Relaxed structures: Ga4Se3S

In Ga4Se3S, one Ga atom in 16 (site 2 of 4) was replaced by Zn or Hg. All runs used one cell of 32 atoms, in which the atoms and the lattice relaxed.

Ga4Se3S (P3m1), relaxed in PBE+D3(BJ) (GPAW):
{"group": "P3m1", "cell": {"a": 3.737, "c": 15.932}, "sites": [["Ga", "1b", "1/3", "2/3", 0.6752], ["Ga", "1b", "1/3", "2/3", 0.8289], ["Ga", "1c", "2/3", "1/3", 0.1684], ["Ga", "1c", "2/3", "1/3", 0.3224], ["S", "1b", "1/3", "2/3", 0.1033], ["Se", "1b", "1/3", "2/3", 0.3979], ["Se", "1c", "2/3", "1/3", 0.5994], ["Se", "1c", "2/3", "1/3", 0.9044]]}

Zn substituting for Ga (site 2 of 4) in Ga4Se3S (P3m1), 1 in 16, spin-polarized, relaxed in PBE+D3(BJ) (GPAW):
{"group": "P3m1", "cell": {"a": 7.502, "c": 15.596}, "sites": [["Ga", "1a", 0, 0, 0.3164], ["Ga", "1b", "1/3", "2/3", 0.674], ["Ga", "1b", "1/3", "2/3", 0.8314], ["Ga", "3d", 0.3336, 0.1668, 0.8316], ["Ga", "3d", 0.3336, 0.1668, 0.6744], ["Ga", "3d", 0.5017, 0.0035, 0.3239], ["Ga", "3d", 0.503, 0.006, 0.1661], ["S", "1b", "1/3", "2/3", 0.1052], ["S", "3d", 0.3365, 0.1683, 0.1021], ["Se", "1a", 0, 0, 0.5982], ["Se", "1a", 0, 0, 0.9075], ["Se", "1b", "1/3", "2/3", 0.398], ["Se", "3d", 0.0002, 0.5001, 0.9077], ["Se", "3d", 0.3303, 0.1652, 0.3997], ["Se", "3d", 0.5002, 0.0003, 0.5976], ["Zn", "1a", 0, 0, 0.1595]]}

Hg substituting for Ga (site 2 of 4) in Ga4Se3S (P3m1), 1 in 16, spin-polarized, relaxed in PBE+D3(BJ) (GPAW):
{"group": "P3m1", "cell": {"a": 7.535, "c": 15.663}, "sites": [["Ga", "1a", 0, 0, 0.3362], ["Ga", "1b", "1/3", "2/3", 0.6743], ["Ga", "1b", "1/3", "2/3", 0.8311], ["Ga", "3d", 0.3332, 0.1666, 0.8312], ["Ga", "3d", 0.3338, 0.1669, 0.6746], ["Ga", "3d", 0.5024, 0.0048, 0.3204], ["Ga", "3d", 0.506, 0.012, 0.1621], ["Hg", "1a", 0, 0, 0.1774], ["S", "1b", "1/3", "2/3", 0.1069], ["S", "3d", 0.3463, 0.1732, 0.0957], ["Se", "1a", 0, 0, 0.5992], ["Se", "1a", 0, 0, 0.9064], ["Se", "1b", "1/3", "2/3", 0.393], ["Se", "3d", 0.0001, 0.5, 0.5987], ["Se", "3d", 0.0003, 0.5001, 0.9062], ["Se", "3d", 0.3418, 0.1709, 0.4029]]}
